Crystal record: AgNa7O4 (R-3m)

This crystal was built from AgCu7O4 (R-3m; itself made from Cu2O by substitution) by replacing Cu by Na.

The geometry is from PBE (Quantum ESPRESSO, 50 Ry cutoff) under symmetry constraints. Values from the machine-learned potential MACE-MPA-0 follow a separate relaxation.

Computing times, on virtual CPUs of a shared server
Method | k-points | One run
PBE (Quantum ESPRESSO) | 5×5×5 | 2.4 min on 8 CPUs
MACE-MPA-0 | n/a | under 1 s on 1 CPU
One run is the wall time to compute the 12-atom cell from scratch, at fixed geometry with those k-points, plus any analysis of its bands, orbitals and charges, which differs between methods.

A machine-learned potential finds that this structure, once disturbed, distorts and gains at least 200 meV per atom.

Band gap (eV): PBE gives 0.94
Formation energy (eV/atom): PBE gives −0.899, MACE-MPA-0 gives −0.987
Volume per atom (Å³): PBE gives 20.98, MACE-MPA-0 gives 20.90
Harmonic-mean electron mass (m_e): PBE gives 0.443

In PBE the gap is indirect; the valence edge is mainly O p.

At 0 K, MACE-MPA-0 finds it unstable, with imaginary vibration at the zone centre (down to 104i cm⁻¹).

Trigonal, R-3m (No. 166, hexagonal axes), with a = 7.239 Å, c = 16.641 Å
O 6c (0, 0, 0.1292), 6c (0, 0, 0.3760)
Na 9d (0, 1/2, 1/2), 3a (0, 0, 0), 9e (0, 1/2, 0)
Ag 3b (0, 0, 1/2)